Relaxed structures: Ga2Al2N3P

One point defect at a time was put into Ga2Al2N3P: N vacancy (site 2 of 3); Al vacancy (next to 2 N); Al-on-Ga antisite (next to 4 N). The perfect cell has 32 atoms. Its lattice was held, and the atoms relaxed.

Ga2Al2N3P (Pmm2), relaxed in LDA (Quantum ESPRESSO):
{"group": "Pmm2", "cell": {"a": 3.303, "b": 3.307, "c": 9.183}, "sites": [["Al", "1d", 0.5, 0.5, 0.2623], ["Al", "1d", 0.5, 0.5, 0.7091], ["Ga", "1a", 0, 0, 0.0398], ["Ga", "1a", 0, 0, 0.4834], ["N", "1b", 0, 0.5, 0.1591], ["N", "1b", 0, 0.5, 0.6013], ["N", "1c", 0.5, 0, 0.3687], ["P", "1c", 0.5, 0, 0.8763]]}

A neutral N vacancy (site 2 of 3) in Ga2Al2N3P (Pmm2), 32-atom cell, relaxed in LDA (Quantum ESPRESSO):
{"group": "Fmm2", "cell": {"a": 6.614, "b": 13.214, "c": 18.367}, "sites": [["Al", "8c", 0, 0.124, 0.8947], ["Al", "8c", 0, 0.124, 0.3951], ["Al", "8c", 0, 0.1248, 0.6199], ["Al", "8c", 0, 0.1305, 0.1214], ["Ga", "8b", 0.25, 0.25, 0.0073], ["Ga", "8b", 0.25, 0.25, 0.2339], ["Ga", "8d", 0.2407, 0, 0.2221], ["Ga", "8d", 0.2486, 0, 0.0089], ["N", "4a", 0, 0, 0.451], ["N", "4a", 0, 0, 0.669], ["N", "4a", 0, 0, 0.9497], ["N", "8c", 0, 0.2477, 0.6734], ["N", "8c", 0, 0.2497, 0.4486], ["N", "16e", 0.2473, 0.1255, 0.0665], ["P", "16e", 0.2491, 0.1201, 0.3108]]}

A neutral Al vacancy (next to 2 N) in Ga2Al2N3P (Pmm2), 32-atom cell, relaxed in LDA (Quantum ESPRESSO):
{"group": "Fmm2", "cell": {"a": 6.614, "b": 13.214, "c": 18.367}, "sites": [["Al", "4a", 0, 0, 0.2406], ["Al", "4a", 0, 0, 0.5216], ["Al", "4a", 0, 0, 0.7383], ["Al", "8c", 0, 0.2446, 0.5236], ["Al", "8c", 0, 0.249, 0.2433], ["Ga", "16e", 0.2419, 0.1258, 0.1313], ["Ga", "16e", 0.2449, 0.1181, 0.8526], ["N", "8b", 0.25, 0.25, 0.1936], ["N", "8c", 0, 0.121, 0.5734], ["N", "8c", 0, 0.1212, 0.2976], ["N", "8c", 0, 0.1235, 0.7932], ["N", "8c", 0, 0.1418, 0.0779], ["N", "8d", 0.248, 0, 0.1887], ["P", "8b", 0.25, 0.25, 0.4342], ["P", "8d", 0.1783, 0, 0.9461]]}

A neutral Al-on-Ga antisite (next to 4 N) in Ga2Al2N3P (Pmm2), 32-atom cell, relaxed in LDA (Quantum ESPRESSO):
{"group": "Fmm2", "cell": {"a": 6.614, "b": 13.214, "c": 18.367}, "sites": [["Al", "4a", 0, 0, 0.7583], ["Al", "16e", 0.2491, 0.1246, 0.646], ["Al", "16e", 0.2494, 0.1248, 0.8683], ["Ga", "4a", 0, 0, 0.2581], ["Ga", "4a", 0, 0, 0.48], ["Ga", "4a", 0, 0, 0.9803], ["Ga", "8c", 0, 0.2493, 0.7583], ["Ga", "8c", 0, 0.2499, 0.9801], ["N", "8b", 0.25, 0.25, 0.1995], ["N", "8b", 0.25, 0.25, 0.42], ["N", "8c", 0, 0.1223, 0.814], ["N", "8c", 0, 0.1252, 0.3154], ["N", "8d", 0.2443, 0, 0.7011], ["N", "8d", 0.2499, 0, 0.9204], ["P", "8c", 0, 0.1249, 0.0624], ["P", "8c", 0, 0.125, 0.5618]]}
